Sn4S5Te3 (P3m1)

The starting structure is that of SnS2 (P6_3mc), with 3/8 of the S replaced by Te in one ordered arrangement.

Method
VASP relaxed the cell in r2SCAN+D3(BJ), with PBE PAW potentials (S, Sn_d, Te), a 450 eV cutoff, Gaussian smearing of 0.1 eV. That geometry also served for the hybrid HSE06+D3(BJ) (VASP) and MGGAC (VASP). A copy was also relaxed with rev-vdW-DF2 (VASP).

Computing times, on virtual CPUs of a shared Intel Xeon server
Method | k-points | One run
r2SCAN+D3(BJ) (VASP) | 10×10×2 | not given
r2SCAN+D3(BJ) (GPAW) | 10×10×2 | 15 min on 8 CPUs
rev-vdW-DF2 (VASP) | 10×10×2 | not given
MGGAC (VASP) | 10×10×2 | not given
HSE06+D3(BJ) (VASP) | 10×10×2 | not given
One run is the wall time to compute the 12-atom cell from scratch, at fixed geometry with those k-points, plus any analysis of its bands, orbitals and charges, which differs between methods. HSE06+D3(BJ) (VASP) takes its exact exchange from every second k-point along each axis.

The formation energy's elemental references include the S8 molecule. HSE06+D3(BJ) tends to make a metal's bands too wide and its moments too large, so a GGA is often nearer to measurement. MGGAC is a meta-GGA whose exchange comes from a model hole and depends on the kinetic energy density alone. The density of states is a broadened average over interpolated bands, and can be 20% or more from the value at the Fermi level itself.

Structure
The crystal is trigonal (P3m1). Its primitive cell in POSCAR format:
Sn4S5Te3
1.0
3.3077 0 -1.9097
-3.3077 0 -1.9097
0 24.9652 0
S Sn Te
5 4 3
Direct
0.6667 0.3333 0.385
0 0 0.2721
0.3333 0.6667 0.6146
0 0 0.502
0 0 0.7308
0.3333 0.6667 0.329
0.6667 0.3333 0.0697
0.3333 0.6667 0.7875
0.6667 0.3333 0.5584
0.3333 0.6667 0.144
0 0 0.9946
0.6667 0.3333 0.8624

Properties
Property | Method and value
Formation energy (eV/atom) | r2SCAN+D3(BJ) gives −0.344, rev-vdW-DF2 gives −0.300
Volume per atom (Å³) | r2SCAN+D3(BJ) gives 26.28, rev-vdW-DF2 gives 26.15
Density of states within 0.4 eV of E_F (states/eV per atom) | r2SCAN+D3(BJ) gives 0.24, HSE06+D3(BJ) gives 0.17, rev-vdW-DF2 gives 0.36, MGGAC gives 0.17

It has no band gap in r2SCAN+D3(BJ), and the states at the Fermi level are mainly Te p and Sn s. It has none in HSE06+D3(BJ) either.